Trigonal Cd6S5Te from first principles

The starting structure is that of CdS (P6_3mc), with 1/6 of the S replaced by Te in one ordered arrangement.

Method
Structure relaxed by PBEsol in the program GPAW. Relaxed separately: the machine-learned potential PET-OMat-S and r2SCAN+D3(BJ) (VASP).

Computing times, on virtual CPUs of a shared server
Method | k-points | One run
PBEsol (GPAW) | 7×7×1 | 1.9 min on 2 CPUs
r2SCAN+D3(BJ) (VASP) | 7×7×1 | not given
HSE06+D3(BJ) (VASP) | 4×4×1 | not given
PET-OMat-S | n/a | under 1 s on 1 CPU
One run is the wall time to compute the 12-atom cell from scratch, at fixed geometry with those k-points, plus any analysis of its bands, orbitals and charges, which differs between methods.

The formation energy's elemental references include the S8 molecule.

Properties
Formation energy (eV/atom): PBEsol gives −0.573, PET-OMat-S gives −0.593, r2SCAN+D3(BJ) gives −0.745
Bulk modulus (GPa): PBEsol gives 57, PET-OMat-S gives 49

Stability
At 0 K, PBEsol finds no imaginary vibration at the zone centre.

Structure
data_Cd6S5Te
_symmetry_space_group_name_H-M 'P3m1'
_symmetry_Int_Tables_number 156
_cell_length_a 4.187
_cell_length_b 4.187
_cell_length_c 20.56
_cell_angle_alpha 90
_cell_angle_beta 90
_cell_angle_gamma 120
loop_
_atom_site_label
_atom_site_fract_x
_atom_site_fract_y
_atom_site_fract_z
S1 0.3333 0.6667 0.2987
S2 0 0 0.1379
S3 0.3333 0.6667 0.6202
S4 0 0 0.4595
S5 0 0 0.7809
Cd1 0.3333 0.6667 0.1759
Cd2 0 0 0.0164
Cd3 0.3333 0.6667 0.4971
Cd4 0 0 0.3366
Cd5 0.3333 0.6667 0.8184
Cd6 0 0 0.6576
Te1 0.3333 0.6667 0.9549